Relaxed structures: Ga2Al3P3As2

One point defect at a time was put into Ga2Al3P3As2: As-on-Al antisite (next to 4 P); P-on-Ga antisite (next to 3 As and 1 P); Ga vacancy (next to 2 As and 2 P). The perfect cell has 30 atoms. Its lattice was held, and the atoms relaxed.

Ga2Al3P3As2 (Cm), relaxed in PBE (VASP):
{"group": "Cm", "cell": {"a": 13.125, "b": 3.96, "c": 9.697, "beta": 119.57}, "sites": [["Al", "2a", 0.1003, 0.5, 0.4066], ["Al", "2a", 0.3074, 0.5, 0.2097], ["Al", "2a", 0.3978, 0, 0.5996], ["As", "2a", 0.1025, 0.5, 0.1527], ["As", "2a", 0.299, 0.5, 0.9494], ["Ga", "2a", 0.0009, 0, 0.992], ["Ga", "2a", 0.1939, 0, 0.7923], ["P", "2a", 0.1993, 0, 0.5489], ["P", "2a", 0.4029, 0, 0.3561], ["P", "2a", 0.496, 0.5, 0.7427]]}

A neutral As-on-Al antisite (next to 4 P) in Ga2Al3P3As2 (Cm), 30-atom cell, relaxed in PBE (VASP):
30
Lattice="6.5625 -5.94 -0.0051 6.5625 5.94 -0.0051 -4.7793 0 8.4377" pbc="T T T"
Ga 6.5 -1.986 0.035
Ga 6.5 1.986 0.035
Ga -0.026 0 0.069
As 8.938 -1.97 0.419
As 2.405 0 0.43
As 8.938 1.97 0.419
Ga 2.986 -1.995 1.746
Ga 9.623 0 1.727
Ga 2.986 1.995 1.746
P 5.333 -2.094 2.101
P 5.333 2.094 2.101
P -1.153 0 2.161
Al 5.99 -3.98 3.378
As 5.996 0 3.365
Al 5.99 3.98 3.378
P 1.786 -1.982 3.81
P 8.518 0 3.824
P 1.786 1.982 3.81
Al 2.442 -3.947 5.012
Al 2.377 0 5.011
Al 2.442 3.947 5.012
P 4.779 -3.947 5.439
P 4.779 3.947 5.439
P 4.692 0 5.524
Al 5.324 -1.986 6.683
Al -1.267 0 6.666
Al 5.324 1.986 6.683
As 1.178 -3.976 7.134
As 1.138 0 7.147
As 1.178 3.976 7.134

A neutral P-on-Ga antisite (next to 3 As and 1 P) in Ga2Al3P3As2 (Cm), 30-atom cell, relaxed in PBE (VASP):
30
Lattice="6.5625 -5.94 -0.0051 6.5625 5.94 -0.0051 -4.7793 0 8.4377" pbc="T T T"
Ga 6.521 -1.981 0.069
P 13.067 0 0.06
Ga 6.521 1.981 0.069
As 8.965 -1.966 0.428
As 2.426 0 0.389
As 8.965 1.966 0.428
Ga 3.018 -1.984 1.739
Ga 3.018 1.984 1.739
Ga 9.585 0 1.776
P 5.381 -1.982 2.163
P 5.381 1.982 2.163
P -1.218 0 2.286
Al 5.987 -3.951 3.395
Al 5.978 0 3.369
Al 5.987 3.951 3.395
P 1.793 -1.975 3.792
P 8.332 0 3.806
P 1.793 1.975 3.792
Al 2.425 -3.957 4.974
Al 2.411 0 5.001
Al 2.425 3.957 4.974
P 4.761 -3.937 5.442
P 4.756 0 5.424
P 4.761 3.937 5.442
Al -1.246 0 6.628
Al 5.311 -1.961 6.67
Al 5.311 1.961 6.67
As 1.181 -3.941 7.101
As 1.165 0 7.143
As 1.181 3.941 7.101

A neutral Ga vacancy (next to 2 As and 2 P) in Ga2Al3P3As2 (Cm), 30-atom cell, spin-polarized, relaxed in PBE (VASP):
29
Lattice="6.5625 -5.94 -0.0051 6.5625 5.94 -0.0051 -4.7793 0 8.4377" pbc="T T T"
Ga 6.571 -1.998 0.072
Ga 0.009 0.018 0.077
Ga 6.489 1.98 0.075
As 8.956 1.98 0.422
As 8.999 -2.162 0.512
As 2.437 0.182 0.517
Ga 3.021 -1.909 1.746
Ga 9.584 -0.071 1.741
P 5.382 -1.983 2.155
P -1.18 0.003 2.16
P 5.366 1.98 2.152
Al 6.004 -3.96 3.38
Al 5.969 0.008 3.353
Al 5.969 3.952 3.353
P 1.788 1.98 3.744
P 1.782 -1.98 3.795
P 8.344 0 3.79
Al 2.407 0.032 4.95
Al 2.407 3.928 4.95
Al 2.402 -3.96 4.997
P 4.752 -3.96 5.437
P 4.751 -0.013 5.429
P 4.751 3.973 5.429
Al 5.289 1.98 6.641
Al 5.292 -1.989 6.704
Al -1.27 0.009 6.709
As 1.148 -3.96 7.145
As 1.184 0.004 7.127
As 1.184 3.956 7.127
